WMnFeAl (F-43m)

The starting structure is a calculated one from the Open Quantum Materials Database.

How was it computed?
PBEsol: plane-wave DFT (VASP), gave the structure
MACE-MPA-0: machine-learned potential, relaxed for itself
r2SCAN: meta-GGA DFT (VASP), relaxed for itself

Computing times, on virtual CPUs of a shared Intel Xeon server
Method | k-points | One run
PBEsol (VASP) | 12×12×12 | not given
r2SCAN (VASP) | 12×12×12 | not given
OFR2 (VASP) | 12×12×12 | not given
HSE06 (VASP) | 10×10×10 | not given
RPA@PBEsol (VASP) | n/a | not given
MACE-MPA-0 | n/a | under 1 s on 1 CPU
PBEsol+DMFT (w2dynamics) | 18×18×18 | 7.1 min on 8 CPUs
One run is the wall time to compute the 4-atom cell from scratch, at fixed geometry with those k-points, plus any analysis of its bands, orbitals and charges, which differs between methods. HSE06 (VASP) takes its exact exchange from every second k-point along each axis. The RPA's time for a cell covers about twenty starts of its program, on the primitive cell and several k-meshes, which count as one run. DMFT's k-points and times are for primitive cells, which can have fewer atoms, and one run covers its bands and all the iterations of its loop.

The properties listed below are for a state with no moment on Fe or Mn. The formation energy's elemental references include antiferromagnetic fcc Mn. The density of states is a broadened average over interpolated bands, and can be 20% or more from the value at the Fermi level itself.

Where are the atoms?
The crystal is cubic (F-43m). Its primitive cell in POSCAR format:
WMnFeAl
1.0
0 2.9002 2.9002
2.9002 0 2.9002
2.9002 2.9002 0
Al Mn Fe W
1 1 1 1
Direct
0.5 0.5 0.5
0.75 0.75 0.75
0.25 0.25 0.25
0 0 0

What does the calculation predict?
Formation energy (eV/atom): PBEsol gives −0.293, MACE-MPA-0 gives −0.224, r2SCAN gives −0.100
Volume per atom (Å³): PBEsol gives 12.20, MACE-MPA-0 gives 12.72, r2SCAN gives 12.32
Bulk modulus (GPa): PBEsol gives 266, MACE-MPA-0 gives 218, r2SCAN gives 266
Density of states at E_F (states/eV per atom): PBEsol gives 0.25, r2SCAN gives 0.13
Shear modulus (GPa): PBEsol gives 151, MACE-MPA-0 gives 87, r2SCAN gives 165
Debye temperature from elasticity (K): PBEsol gives 533, MACE-MPA-0 gives 411, r2SCAN gives 557

It has no band gap in PBEsol, and the states at the Fermi level are mainly Mn d and Fe d. Dynamical mean-field theory (PBEsol+DMFT in w2dynamics; U = 6.6 eV and J = 0.82 eV on Fe d; U = 6 eV and J = 0.76 eV on Mn d) describes the paramagnet at 600 K. Such results depend on U and J. The paramagnet is a Fermi liquid. It has a mass enhancement of 1.2 and no large unscreened d moment.

What is known of its stability?
At 0 K, PBEsol finds no imaginary vibration at the zone centre. The RPA's numerical error is about 5 meV per atom in a crystal with a clear gap and 15 in one without (40 in a magnetic metal), or at times three times that, so it doesn't resolve smaller differences. Its formation energies count from magnetic elements whose own energies can be 0.1 to 0.2 eV per atom off. In RPA@PBEsol (VASP), at the PBEsol geometry and so with some strain energy, this crystal's formation energy from the elements is −0.198 eV/atom.